Crystal record: Ag2CuSn (I-4m2)

This crystal was built from Ag2CuAl (I-4m2; itself made from Cu by substitution) by replacing Al by Sn.

PBEsol: plane-wave DFT (GPAW), gave the structure
MACE-MPA-0: machine-learned potential, relaxed for itself
rVV10: plane-wave DFT (VASP), relaxed for itself

Computing times, on virtual CPUs of a shared server
Method | k-points | One run
PBEsol (GPAW) | 12×12×12 | 3.2 min on 2 CPUs
rVV10 (VASP) | 12×12×12 | not given
r2SCAN+D3(BJ) (VASP) | 12×12×12 | not given
MACE-MPA-0 | n/a | under 1 s on 1 CPU
One run is the wall time to compute the 4-atom cell from scratch, at fixed geometry with those k-points, plus any analysis of its bands, orbitals and charges, which differs between methods.

The density of states is a broadened average over interpolated bands, and can be 20% or more from the value at the Fermi level itself. The Fermi velocity is from interpolated bands, which at times puts it 10 to 20% too low.

The crystal is tetragonal (I-4m2). Its primitive cell in POSCAR format:
Ag2CuSn
1.0
-2.0583 2.0583 3.9682
2.0583 -2.0583 3.9682
2.0583 2.0583 -3.9682
Sn Cu Ag
1 1 2
Direct
0.75 0.25 0.5
0.5 0.5 0
0 0 0
0.25 0.75 0.5

Property | Method and value
Formation energy (eV/atom) | PBEsol gives 0.029, MACE-MPA-0 gives 0.054, rVV10 gives 0.083
Volume per atom (Å³) | PBEsol gives 16.81, MACE-MPA-0 gives 17.82, rVV10 gives 18.39
Bulk modulus (GPa) | MACE-MPA-0 gives 73
Density of states at E_F (states/eV per atom) | PBEsol gives 0.26, rVV10 gives 0.27
Mean Fermi velocity (10⁵ m/s) | PBEsol gives 9.2, rVV10 gives 9.2

It has no band gap in PBEsol.

At 0 K, MACE-MPA-0 finds no imaginary vibration in a supercell of 32 atoms. In PBEsol it is unstable against its elements.